Relaxed structures: HgTe

Biaxial strain was applied to HgTe in the (001) plane. Positive strain is tensile. The atoms and the rest of the lattice relaxed, so that the only stress is the imposed one.

HgTe (P42/mnm), relaxed in optPBE-vdW (VASP):
{"group": "P4_2/mnm", "cell": {"a": 8.17, "c": 4.74}, "sites": [["Hg", "4f", 0.1807, 0.1807, 0], ["Te", "4g", 0.1806, 0.8194, 0]]}

HgTe (P42/mnm), relaxed in r2SCAN+rVV10 (VASP):
{"group": "P4_2/mnm", "cell": {"a": 7.985, "c": 4.642}, "sites": [["Hg", "4f", 0.1799, 0.1799, 0], ["Te", "4g", 0.1817, 0.8183, 0]]}

HgTe (P42/mnm), relaxed in PBE0 (our DFT code):
{"group": "P4_2/mnm", "cell": {"a": 7.987, "c": 4.65}, "sites": [["Hg", "4f", 0.1812, 0.1812, 0], ["Te", "4g", 0.1808, 0.8192, 0]]}

HgTe (P42/mnm), relaxed in LDA (SIESTA):
{"group": "P4_2/mnm", "cell": {"a": 7.84, "c": 4.624}, "sites": [["Hg", "4f", 0.1797, 0.1797, 0], ["Te", "4g", 0.1824, 0.8176, 0]]}

HgTe (P42/mnm), +0.5% biaxial strain in the (001) plane, relaxed in r2SCAN (our DFT code):
{"group": "P4_2/mnm", "cell": {"a": 8.079, "c": 4.628}, "sites": [["Hg", "4f", 0.1795, 0.1795, 0], ["Te", "4g", 0.1801, 0.8199, 0]]}

HgTe (P42/mnm), +0.5% biaxial strain in the (001) plane, relaxed in PBEsol (our DFT code):
{"group": "P4_2/mnm", "cell": {"a": 8.015, "c": 4.572}, "sites": [["Hg", "4f", 0.18, 0.18, 0], ["Te", "4g", 0.1783, 0.8217, 0]]}

HgTe (P42/mnm), +0.5% biaxial strain in the (001) plane, relaxed in optPBE-vdW (VASP):
{"group": "P4_2/mnm", "cell": {"a": 8.211, "c": 4.719}, "sites": [["Hg", "4f", 0.1804, 0.1804, 0], ["Te", "4g", 0.1797, 0.8203, 0]]}

HgTe (P42/mnm), +0.5% biaxial strain in the (001) plane, relaxed in r2SCAN+rVV10 (VASP):
{"group": "P4_2/mnm", "cell": {"a": 8.025, "c": 4.62}, "sites": [["Hg", "4f", 0.1796, 0.1796, 0], ["Te", "4g", 0.1808, 0.8192, 0]]}

HgTe (P42/mnm), +0.5% biaxial strain in the (001) plane, relaxed in PBE0 (our DFT code):
{"group": "P4_2/mnm", "cell": {"a": 8.027, "c": 4.632}, "sites": [["Hg", "4f", 0.181, 0.181, 0], ["Te", "4g", 0.1799, 0.8201, 0]]}

HgTe (P42/mnm), +0.5% biaxial strain in the (001) plane, relaxed in HSE06 (VASP):
{"group": "P4_2/mnm", "cell": {"a": 8.08, "c": 4.619}, "sites": [["Hg", "4f", 0.1802, 0.1802, 0], ["Te", "4g", 0.1791, 0.8209, 0]]}

HgTe (P42/mnm), +0.5% biaxial strain in the (001) plane, relaxed in LDA (SIESTA):
{"group": "P4_2/mnm", "cell": {"a": 7.879, "c": 4.598}, "sites": [["Hg", "4f", 0.1793, 0.1793, 0], ["Te", "4g", 0.1814, 0.8186, 0]]}

HgTe (P42/mnm), +1% biaxial strain in the (001) plane, relaxed in r2SCAN (our DFT code):
{"group": "P4_2/mnm", "cell": {"a": 8.12, "c": 4.608}, "sites": [["Hg", "4f", 0.1792, 0.1792, 0], ["Te", "4g", 0.1793, 0.8207, 0]]}

HgTe (P42/mnm), +1% biaxial strain in the (001) plane, relaxed in PBEsol (our DFT code):
{"group": "P4_2/mnm", "cell": {"a": 8.055, "c": 4.551}, "sites": [["Hg", "4f", 0.1797, 0.1797, 0], ["Te", "4g", 0.1775, 0.8225, 0]]}

HgTe (P42/mnm), +1% biaxial strain in the (001) plane, relaxed in optPBE-vdW (VASP):
{"group": "P4_2/mnm", "cell": {"a": 8.251, "c": 4.698}, "sites": [["Hg", "4f", 0.1801, 0.1801, 0], ["Te", "4g", 0.1788, 0.8212, 0]]}

HgTe (P42/mnm), +1% biaxial strain in the (001) plane, relaxed in r2SCAN+rVV10 (VASP):
{"group": "P4_2/mnm", "cell": {"a": 8.065, "c": 4.599}, "sites": [["Hg", "4f", 0.1792, 0.1792, 0], ["Te", "4g", 0.1799, 0.8201, 0]]}

HgTe (P42/mnm), +1% biaxial strain in the (001) plane, relaxed in PBE0 (our DFT code):
{"group": "P4_2/mnm", "cell": {"a": 8.067, "c": 4.613}, "sites": [["Hg", "4f", 0.1808, 0.1808, 0], ["Te", "4g", 0.179, 0.821, 0]]}

HgTe (P42/mnm), +1% biaxial strain in the (001) plane, relaxed in HSE06 (VASP):
{"group": "P4_2/mnm", "cell": {"a": 8.12, "c": 4.6}, "sites": [["Hg", "4f", 0.1799, 0.1799, 0], ["Te", "4g", 0.1782, 0.8218, 0]]}

HgTe (P42/mnm), +1% biaxial strain in the (001) plane, relaxed in LDA (SIESTA):
{"group": "P4_2/mnm", "cell": {"a": 7.919, "c": 4.575}, "sites": [["Hg", "4f", 0.1791, 0.1791, 0], ["Te", "4g", 0.1803, 0.8197, 0]]}

HgTe (P42/mnm), +1.5% biaxial strain in the (001) plane, relaxed in r2SCAN (our DFT code):
{"group": "P4_2/mnm", "cell": {"a": 8.16, "c": 4.588}, "sites": [["Hg", "4f", 0.1788, 0.1788, 0], ["Te", "4g", 0.1785, 0.8215, 0]]}

HgTe (P42/mnm), +1.5% biaxial strain in the (001) plane, relaxed in PBEsol (our DFT code):
{"group": "P4_2/mnm", "cell": {"a": 8.095, "c": 4.532}, "sites": [["Hg", "4f", 0.1793, 0.1793, 0], ["Te", "4g", 0.1767, 0.8233, 0]]}

HgTe (P42/mnm), +1.5% biaxial strain in the (001) plane, relaxed in PBEsol+D3(BJ) (VASP):
{"group": "P4_2/mnm", "cell": {"a": 7.969, "c": 4.508}, "sites": [["Hg", "4f", 0.1797, 0.1797, 0], ["Te", "4g", 0.1778, 0.8222, 0]]}

HgTe (P42/mnm), +1.5% biaxial strain in the (001) plane, relaxed in optPBE-vdW (VASP):
{"group": "P4_2/mnm", "cell": {"a": 8.292, "c": 4.678}, "sites": [["Hg", "4f", 0.1798, 0.1798, 0], ["Te", "4g", 0.178, 0.822, 0]]}

HgTe (P42/mnm), +1.5% biaxial strain in the (001) plane, relaxed in r2SCAN+rVV10 (VASP):
{"group": "P4_2/mnm", "cell": {"a": 8.105, "c": 4.578}, "sites": [["Hg", "4f", 0.1788, 0.1788, 0], ["Te", "4g", 0.179, 0.8209, 0]]}

HgTe (P42/mnm), +1.5% biaxial strain in the (001) plane, relaxed in PBE0 (our DFT code):
{"group": "P4_2/mnm", "cell": {"a": 8.107, "c": 4.595}, "sites": [["Hg", "4f", 0.1806, 0.1806, 0], ["Te", "4g", 0.1781, 0.8219, 0]]}

HgTe (P42/mnm), +1.5% biaxial strain in the (001) plane, relaxed in HSE06 (VASP):
{"group": "P4_2/mnm", "cell": {"a": 8.16, "c": 4.581}, "sites": [["Hg", "4f", 0.1797, 0.1797, 0], ["Te", "4g", 0.1774, 0.8226, 0]]}

HgTe (P42/mnm), +1.5% biaxial strain in the (001) plane, relaxed in LDA (SIESTA):
{"group": "P4_2/mnm", "cell": {"a": 7.958, "c": 4.554}, "sites": [["Hg", "4f", 0.1789, 0.1789, 0], ["Te", "4g", 0.1793, 0.8207, 0]]}

HgTe (P42/mnm), +1.5% biaxial strain in the (001) plane, other dimensions held, relaxed in r2SCAN (our DFT code):
{"group": "P4_2/mnm", "cell": {"a": 8.16, "c": 4.649}, "sites": [["Hg", "4f", 0.1794, 0.1794, 0], ["Te", "4g", 0.1795, 0.8205, 0]]}

HgTe (P42/mnm), +1.5% biaxial strain in the (001) plane, other dimensions held, relaxed in PBEsol (our DFT code):
{"group": "P4_2/mnm", "cell": {"a": 8.095, "c": 4.592}, "sites": [["Hg", "4f", 0.1798, 0.1798, 0], ["Te", "4g", 0.1777, 0.8223, 0]]}

HgTe (P42/mnm), +1.5% biaxial strain in the (001) plane, other dimensions held, relaxed in optPBE-vdW (VASP):
{"group": "P4_2/mnm", "cell": {"a": 8.292, "c": 4.74}, "sites": [["Hg", "4f", 0.1803, 0.1803, 0], ["Te", "4g", 0.1791, 0.8209, 0]]}

HgTe (P42/mnm), +1.5% biaxial strain in the (001) plane, other dimensions held, relaxed in r2SCAN+rVV10 (VASP):
{"group": "P4_2/mnm", "cell": {"a": 8.105, "c": 4.642}, "sites": [["Hg", "4f", 0.1795, 0.1795, 0], ["Te", "4g", 0.1801, 0.8199, 0]]}

HgTe (P42/mnm), +1.5% biaxial strain in the (001) plane, other dimensions held, relaxed in PBE0 (our DFT code):
{"group": "P4_2/mnm", "cell": {"a": 8.107, "c": 4.65}, "sites": [["Hg", "4f", 0.181, 0.181, 0], ["Te", "4g", 0.1791, 0.8209, 0]]}

HgTe (P42/mnm), +1.5% biaxial strain in the (001) plane, other dimensions held, relaxed in HSE06 (VASP):
{"group": "P4_2/mnm", "cell": {"a": 8.16, "c": 4.638}, "sites": [["Hg", "4f", 0.1802, 0.1802, 0], ["Te", "4g", 0.1784, 0.8216, 0]]}

HgTe (P42/mnm), +1.5% biaxial strain in the (001) plane, other dimensions held, relaxed in LDA (SIESTA):
{"group": "P4_2/mnm", "cell": {"a": 7.958, "c": 4.624}, "sites": [["Hg", "4f", 0.1793, 0.1793, 0], ["Te", "4g", 0.1807, 0.8193, 0]]}
